Orthorhombic Au4CoGa from first principles

Au4CoGa was built from Au4CuGa (Cmmm) by replacing Cu by Co.

How was it computed?
The geometry is from r2SCAN (500 eV cutoff) under symmetry constraints. Values from the hybrid HSE12 and PBEsol follow a separate relaxation.

Computing times, on virtual CPUs of a shared Intel Xeon server
Method | k-points | One run
r2SCAN | 10×10×9 | 2.7 min on 2 CPUs
PBEsol | 10×10×9 | 3.2 min on 1 CPU
r2SCAN+rVV10 | 10×10×9 | 1.9 min on 2 CPUs
HSE12 | 8×8×7 | 1.7 min on 12 CPUs
PBEsol+DMFT (w2dynamics) | 10×8×10 | not given
One run is the wall time to compute the 6-atom cell from scratch, at fixed geometry with those k-points, plus any analysis of its bands, orbitals and charges, which differs between methods. DMFT's k-points and times are for primitive cells, which can have fewer atoms, and one run covers its bands and all the iterations of its loop.

A machine-learned potential finds that this structure, once disturbed, distorts and gains at least 10 meV per atom. r2SCAN tends to overstate a metal's moments. HSE12 tends to make a metal's bands too wide and its moments too large, so a GGA is often nearer to measurement. HSE12 is a refit of the screened hybrid HSE06, with more exact exchange. The density of states is a broadened average over interpolated bands, and can be 20% or more from the value at the Fermi level itself. Bulk Au4CoGa was computed with parallel spins. At its relaxed geometry under PBEsol, the lower of two antiparallel starts ends within 15 meV per magnetic atom, so the true order is left open. That test may not hold for r2SCAN, which finds much larger moments.

Where are the atoms?
Orthorhombic, Cmmm (No. 65), with a = 4.046 Å, b = 11.432 Å, c = 4.203 Å
Co 2a (0, 0, 0)
Ga 2c (0, 1/2, 1/2)
Au 4i (0, 0.3444, 0), 4j (0, 0.1559, 1/2)

What does the calculation predict?
Formation energy (eV/atom): r2SCAN gives 0.000, PBEsol gives 0.016
Spin moment per atom (μB): r2SCAN gives 0.33, HSE12 gives 0.34, PBEsol gives 0.22
Volume per atom (Å³): r2SCAN gives 16.20, HSE12 gives 16.38, PBEsol gives 15.53
Bulk modulus (GPa): r2SCAN gives 142, PBEsol gives 162
Density of states at E_F (states/eV per atom): r2SCAN gives 0.32, HSE12 gives 0.24, PBEsol gives 0.75
Shear modulus (GPa): r2SCAN gives 23, PBEsol gives 27

It has no band gap in r2SCAN. It has none in HSE12 either. Dynamical mean-field theory (PBEsol+DMFT in w2dynamics; U = 7.3 eV and J = 0.88 eV on Co d) describes the paramagnet at 600 K. Such results depend on U and J. The paramagnet is a metal whose quasiparticles are damped, so its mass enhancement is rough. It has a mass enhancement of 5.5 and unscreened d moments of up to 1.6 μB.

What is known of its stability?
At 0 K, PBEsol finds no imaginary vibration at the zone centre.